Crystal record: Zr3Ir2NiZnAl2 (Amm2)

Zr3Ir2NiZnAl2 was modelled from Ti3Ir2NiZnAl2 (Amm2) by replacing Ti by Zr.

Method
The DFT code relaxed the cell in r2SCAN, with the DFT code's soft PAW datasets, plane waves to 500 eV, Gaussian smearing of 0.1 eV. A copy was also relaxed with the hybrid HSE06.

Computing times, on virtual CPUs of a shared AMD EPYC server
Method | k-points | One run
r2SCAN | 10×5×5 | 96 s on 1 CPU
r2SCAN+SOC | 10×5×5 | 1.7 min on 2 CPUs
HSE06 | 10×5×5 | 85 s on 6 CPUs
HSE12s | 10×5×5 | 92 s on 6 CPUs
One run is the wall time to compute the 9-atom cell from scratch, at fixed geometry with those k-points, plus any analysis of its bands, orbitals and charges, which differs between methods.

The properties listed below are for a state with no moment on Ni. The resistivity is only the part that phonons cause in a perfect, ordered crystal, by the Boltzmann equation with harmonic phonons and no thermal expansion. In tests, half of 74 compounds measured 1.1 to 2 times r2SCAN's value, or 1.2 to 2.1 times PBEsol's, in part from their defects. A quarter measured more, carbides often several times as much, and a few about a third less than was computed. Spin-orbit coupling is left out, and can matter with Ir: in tests with Ta, W, Re, Ir and Pt, leaving it out put the resistivity 4 to 36% low. The mean over directions is the inverse of the mean conductivity, and is near a polycrystal's value. HSE06 tends to make a metal's bands too wide and its moments too large, so a GGA is often nearer to measurement.

Properties
Formation energy (eV/atom): r2SCAN gives −0.829, HSE06 gives −0.870
Volume per atom (Å³): r2SCAN gives 16.70, HSE06 gives 16.65
Resistivity from phonons at 300 K (mean over directions), in μΩ cm: r2SCAN gives 46

It has no band gap in r2SCAN. It has none in HSE06 or HSE12s either.

Stability
At 0 K, r2SCAN finds no imaginary vibration in a supercell of 144 atoms, though the machine-learned potential MACE-MPA-0 finds it unstable, with imaginary vibration in a supercell of 36 atoms (down to 41i cm⁻¹).

Structure
data_Zr3Ir2NiZnAl2
_symmetry_space_group_name_H-M 'Amm2'
_symmetry_Int_Tables_number 38
_cell_length_a 3.435
_cell_length_b 12.253
_cell_length_c 7.144
_cell_angle_alpha 90
_cell_angle_beta 90
_cell_angle_gamma 90
loop_
_atom_site_label
_atom_site_fract_x
_atom_site_fract_y
_atom_site_fract_z
Al1 0.5 0.3777 0.229
Zr1 0 0 0.015
Zr2 0 0.1994 0.3998
Ni1 0 0 0.6088
Zn1 0.5 0 0.3534
Ir1 0.5 0.1698 0.0999